Relaxed structures: InGaN2

Films of InGaN2 with (100) faces were cut to different thicknesses. Each has the bulk's composition, and bare surfaces. Indices refer to the conventional cell of the ordered crystal (Pmn21). The in-plane lattice was held at the bulk's, and all atoms relaxed.

The (100) surface of InGaN2 (Pmn21), 5.1 Å film, relaxed in PBE (VASP):
12
Lattice="5.9454 0 0 0 5.4794 0 0 0 16.3867" pbc="T T F"
N 0.582 0.593 6.37
In 0.728 2.672 6.541
N 2.632 3.572 6.564
Ga 2.292 5.392 6.771
In 5.401 0.049 8.193
N 3.358 0.822 8.193
Ga 3.483 2.83 8.193
N 5.369 3.346 8.193
Ga 2.292 5.392 9.616
In 0.728 2.672 9.846
N 2.632 3.572 9.822
N 0.582 0.593 10.017

The (100) surface of InGaN2 (Pmn21), 6.8 Å film, relaxed in PBE (VASP):
16
Lattice="5.9454 0 0 0 5.4794 0 0 0 18.08" pbc="T T F"
N 0.575 0.582 6.344
In 0.689 2.657 6.563
N 2.569 3.579 6.63
Ga 2.257 5.394 6.867
In 5.37 0.031 8.09
Ga 3.463 2.796 8.148
N 3.334 0.806 8.207
N 5.341 3.334 8.165
Ga 2.482 0.056 9.932
N 0.604 0.594 9.915
N 2.611 3.545 9.873
In 0.575 2.771 9.99
Ga 3.689 2.655 11.213
N 3.376 0.839 11.45
In 5.256 5.397 11.517
N 5.37 3.322 11.736

The (100) surface of InGaN2 (Pmn21), 8.5 Å film, relaxed in PBE (VASP):
20
Lattice="5.9454 0 0 0 5.4794 0 0 0 19.7733" pbc="T T F"
N 0.605 0.576 6.324
In 0.719 2.651 6.525
N 2.594 3.573 6.652
Ga 2.277 5.388 6.874
In 5.397 0.03 8.082
N 5.35 3.333 8.119
N 3.359 0.8 8.235
Ga 3.473 2.799 8.201
Ga 2.496 0.033 9.887
N 0.605 0.583 9.887
In 0.567 2.775 9.887
N 2.647 3.515 9.887
N 3.359 0.8 11.538
Ga 3.473 2.799 11.572
In 5.397 0.03 11.691
N 5.35 3.333 11.654
Ga 2.277 5.388 12.9
N 2.594 3.573 13.122
In 0.719 2.651 13.248
N 0.605 0.576 13.449

The (100) surface of InGaN2 (Pmn21), 10.2 Å film, relaxed in PBE (VASP):
24
Lattice="5.9454 0 0 0 5.4794 0 0 0 21.4666" pbc="T T F"
N 0.587 0.573 6.309
In 0.689 2.648 6.519
N 2.557 3.574 6.684
Ga 2.249 5.391 6.897
In 5.364 0.023 8.052
N 5.321 3.329 8.11
Ga 3.448 2.79 8.215
N 3.336 0.795 8.251
N 0.597 0.586 9.84
Ga 2.481 0.033 9.931
In 0.544 2.772 9.878
N 2.616 3.514 9.916
Ga 3.465 2.773 11.535
In 5.401 0.032 11.588
N 3.329 0.774 11.551
N 5.348 3.326 11.627
N 2.609 3.535 13.215
Ga 2.497 0.051 13.252
N 0.624 0.59 13.357
In 0.581 2.762 13.415
Ga 3.696 2.651 14.57
N 3.388 0.834 14.783
In 5.256 5.388 14.947
N 5.359 3.313 15.158
